Relaxed structures: Cu3Al

The amount of Li in Cu3Al was varied, by putting it in place of one Cu atom (next to 4 Al and 4 Cu) in cells of 32, 16 and 8 atoms. In each cell the atoms and the lattice relaxed.

Li substituting for Cu (next to 4 Al and 4 Cu) in Cu3Al (Fm-3m), 4.17% Li, relaxed in r2SCAN:
{"group": "F-43m", "cell": {"a": 11.574}, "sites": [["Al", "16e", 0.1246, 0.1246, 0.3754], ["Al", "16e", 0.1271, 0.1271, 0.8729], ["Cu", "4b", 0, 0, 0.5], ["Cu", "4c", 0.25, 0.25, 0.25], ["Cu", "4d", 0.25, 0.25, 0.75], ["Cu", "16e", 0.1248, 0.1248, 0.1248], ["Cu", "16e", 0.1249, 0.1249, 0.6249], ["Cu", "24f", 0, 0, 0.2487], ["Cu", "24g", 0.0011, 0.25, 0.25], ["Li", "4a", 0, 0, 0]]}

Li substituting for Cu (next to 4 Al and 4 Cu) in Cu3Al (Fm-3m), 4.17% Li, relaxed in PBEsol:
{"group": "F-43m", "cell": {"a": 11.544}, "sites": [["Al", "16e", 0.1246, 0.1246, 0.3754], ["Al", "16e", 0.1269, 0.1269, 0.8731], ["Cu", "4b", 0, 0, 0.5], ["Cu", "4c", 0.25, 0.25, 0.25], ["Cu", "4d", 0.25, 0.25, 0.75], ["Cu", "16e", 0.1248, 0.1248, 0.1248], ["Cu", "16e", 0.1249, 0.1249, 0.6249], ["Cu", "24f", 0, 0, 0.2486], ["Cu", "24g", 0.0011, 0.25, 0.25], ["Li", "4a", 0, 0, 0]]}

Li substituting for Cu (next to 4 Al and 4 Cu) in Cu3Al (Fm-3m), 4.17% Li, relaxed in HSE06:
{"group": "F-43m", "cell": {"a": 11.701}, "sites": [["Al", "16e", 0.1245, 0.1245, 0.3755], ["Al", "16e", 0.1274, 0.1274, 0.8726], ["Cu", "4b", 0, 0, 0.5], ["Cu", "4c", 0.25, 0.25, 0.25], ["Cu", "4d", 0.25, 0.25, 0.75], ["Cu", "16e", 0.1247, 0.1247, 0.1247], ["Cu", "16e", 0.1249, 0.1249, 0.6249], ["Cu", "24f", 0, 0, 0.2487], ["Cu", "24g", 0.0013, 0.25, 0.25], ["Li", "4a", 0, 0, 0]]}

Li substituting for Cu (next to 4 Al and 4 Cu) in Cu3Al (Fm-3m), 8.33% Li, relaxed in r2SCAN:
{"group": "P-43m", "cell": {"a": 5.792}, "sites": [["Al", "4e", 0.2472, 0.2472, 0.2472], ["Cu", "1a", 0, 0, 0], ["Cu", "3c", 0, 0.5, 0.5], ["Cu", "3d", 0, 0, 0.5], ["Cu", "4e", 0.2509, 0.2509, 0.7491], ["Li", "1b", 0.5, 0.5, 0.5]]}

Li substituting for Cu (next to 4 Al and 4 Cu) in Cu3Al (Fm-3m), 8.33% Li, relaxed in PBEsol:
{"group": "P-43m", "cell": {"a": 5.777}, "sites": [["Al", "4e", 0.2474, 0.2474, 0.2474], ["Cu", "1a", 0, 0, 0], ["Cu", "3c", 0, 0.5, 0.5], ["Cu", "3d", 0, 0, 0.5], ["Cu", "4e", 0.2508, 0.2508, 0.7492], ["Li", "1b", 0.5, 0.5, 0.5]]}

Li substituting for Cu (next to 4 Al and 4 Cu) in Cu3Al (Fm-3m), 8.33% Li, relaxed in HSE06:
{"group": "P-43m", "cell": {"a": 5.857}, "sites": [["Al", "4e", 0.2468, 0.2468, 0.2468], ["Cu", "1a", 0, 0, 0], ["Cu", "3c", 0, 0.5, 0.5], ["Cu", "3d", 0, 0, 0.5], ["Cu", "4e", 0.251, 0.251, 0.749], ["Li", "1b", 0.5, 0.5, 0.5]]}

Li substituting for Cu (next to 4 Al and 4 Cu) in Cu3Al (Fm-3m), 16.7% Li, relaxed in r2SCAN:
8
Lattice="-2.8938 -2.8938 0 -2.8938 2.8938 0 0 0 -5.8218" pbc="T T T"
Cu 0 0 -5.818
Li -1.447 -1.447 -4.366
Cu -1.447 1.447 -4.366
Cu -2.894 0 -2.914
Al 0 0 -2.879
Cu -1.447 -1.447 -1.455
Cu -1.447 1.447 -1.455
Al -2.894 0 -0.032

Li substituting for Cu (next to 4 Al and 4 Cu) in Cu3Al (Fm-3m), 16.7% Li, relaxed in PBEsol:
8
Lattice="-2.8854 -2.8854 0 -2.8854 2.8854 0 0 0 -5.8049" pbc="T T T"
Cu 0 0 -5.801
Li -1.443 -1.443 -4.354
Cu -1.443 1.443 -4.354
Cu -2.885 0 -2.907
Al 0 0 -2.874
Cu -1.443 -1.443 -1.451
Cu -1.443 1.443 -1.451
Al -2.885 0 -0.028

Li substituting for Cu (next to 4 Al and 4 Cu) in Cu3Al (Fm-3m), 16.7% Li, relaxed in HSE06:
8
Lattice="-2.9304 -2.9304 0 -2.9304 2.9304 0 0 0 -5.87" pbc="T T T"
Cu 0 0 -5.864
Li -1.465 -1.465 -4.402
Cu -1.465 1.465 -4.402
Cu -2.93 0 -2.941
Al 0 0 -2.896
Cu -1.465 -1.465 -1.467
Cu -1.465 1.465 -1.467
Al -2.93 0 -0.039
